Relaxed structures: La4HfTi3O14

Biaxial strain was applied to La4HfTi3O14 in the (0001) plane. Positive strain is tensile. Indices refer to the conventional cell of the ordered crystal (R-3m). On the cubic axes of the simpler crystal in which Hf and Ti aren't told apart, (0001) is of the type {111}. The atoms and the rest of the lattice relaxed, so that the only stress is the imposed one.

La4HfTi3O14 (R-3m), relaxed in PBE (VASP):
{"group": "R-3m", "cell": {"a": 7.47, "c": 18.295}, "sites": [["Hf", "3a", 0, 0, 0], ["La", "3b", 0, 0, 0.5], ["La", "9e", 0, 0.5, 0], ["O", "6c", 0, 0, 0.3753], ["O", "18h", 0.0563, 0.5282, 0.6076], ["O", "18h", 0.0706, 0.5353, 0.8548], ["Ti", "9d", 0, 0.5, 0.5]]}

La4HfTi3O14 (R-3m), -1.2% biaxial strain in the (0001) plane, relaxed in PBE (VASP):
{"group": "R-3m", "cell": {"a": 7.381, "c": 18.488}, "sites": [["Hf", "3a", 0, 0, 0], ["La", "3b", 0, 0, 0.5], ["La", "9e", 0, 0.5, 0], ["O", "6c", 0, 0, 0.3766], ["O", "18h", 0.0553, 0.5277, 0.6074], ["O", "18h", 0.0703, 0.5352, 0.8546], ["Ti", "9d", 0, 0.5, 0.5]]}

La4HfTi3O14 (R-3m), -2.4% biaxial strain in the (0001) plane, relaxed in PBE (VASP):
{"group": "R-3m", "cell": {"a": 7.291, "c": 18.692}, "sites": [["Hf", "3b", 0, 0, 0.5], ["La", "3a", 0, 0, 0], ["La", "9d", 0, 0.5, 0.5], ["O", "6c", 0, 0, 0.122], ["O", "18h", 0.0545, 0.5272, 0.1073], ["O", "18h", 0.07, 0.535, 0.3546], ["Ti", "9e", 0, 0.5, 0]]}

La4HfTi3O14 (R-3m), -3.6% biaxial strain in the (0001) plane, relaxed in PBE (VASP):
{"group": "R-3m", "cell": {"a": 7.201, "c": 18.906}, "sites": [["Hf", "3b", 0, 0, 0.5], ["La", "3a", 0, 0, 0], ["La", "9d", 0, 0.5, 0.5], ["O", "6c", 0, 0, 0.1206], ["O", "18h", 0.0537, 0.5269, 0.1071], ["O", "18h", 0.0696, 0.5348, 0.3547], ["Ti", "9e", 0, 0.5, 0]]}

La4HfTi3O14 (R-3m), -3.6% biaxial strain in the (0001) plane, other dimensions held, relaxed in PBE (VASP):
{"group": "R-3m", "cell": {"a": 7.201, "c": 18.295}, "sites": [["Hf", "3b", 0, 0, 0.5], ["La", "3a", 0, 0, 0], ["La", "9d", 0, 0.5, 0.5], ["O", "6c", 0, 0, 0.1224], ["O", "18h", 0.054, 0.527, 0.1073], ["O", "18h", 0.0685, 0.5342, 0.3556], ["Ti", "9e", 0, 0.5, 0]]}
